NiMn2SnO6 (R3)

This crystal was built from CoMn2SnO6 (R3; itself made from MnNiO3 by substitution) by replacing Co by Ni.

The geometry is from PBE (GPAW, 800 eV cutoff) under symmetry constraints. Values from the machine-learned potential MACE-MPA-0 follow a separate relaxation.

Computing times, on virtual CPUs of a shared server
Method | k-points | One run
PBE (GPAW) | 7×7×7 | 6.7 min on 8 CPUs
MACE-MPA-0 | n/a | under 1 s on 1 CPU
One run is the wall time to compute the 10-atom cell from scratch, at fixed geometry with those k-points, plus any analysis of its bands, orbitals and charges, which differs between methods.

PBE often misses the gap of magnetic compounds like this one. The formation energy's elemental references include antiferromagnetic fcc Mn. Bulk NiMn2SnO6 was computed with parallel spins. At its relaxed geometry under PBE, one antiparallel start ends about 90 meV per magnetic atom lower, so the moment, gap and stability given are not the ground state's.

data_NiMn2SnO6
_symmetry_space_group_name_H-M 'R3'
_symmetry_Int_Tables_number 146
_cell_length_a 5.212
_cell_length_b 5.212
_cell_length_c 13.868
_cell_angle_alpha 90
_cell_angle_beta 90
_cell_angle_gamma 120
loop_
_atom_site_label
_atom_site_fract_x
_atom_site_fract_y
_atom_site_fract_z
O1 0.326 0.3002 0.2513
O2 0.3848 0.0346 0.0877
Mn1 0 0 0.1417
Mn2 0 0 0.8469
Ni1 0 0 0.3515
Sn1 0 0 0.643

Mn has 6 O at 1.96 to 2.23 Å; Ni has 6 O at 2.04 to 2.15 Å; Sn has 6 O at 2.06 to 2.16 Å.

Property | Method and value
Formation energy (eV/atom) | PBE gives −1.324
Spin moment per atom (μB) | PBE gives 0.96
Volume per atom (Å³) | PBE gives 10.88, MACE-MPA-0 gives 11.06
Bulk modulus (GPa) | MACE-MPA-0 gives 175

It has no band gap in PBE. In Quantum ESPRESSO, PBE gives a spin moment per atom of 0.78 μB.

At 0 K, MACE-MPA-0 finds no imaginary vibration in a supercell of 80 atoms.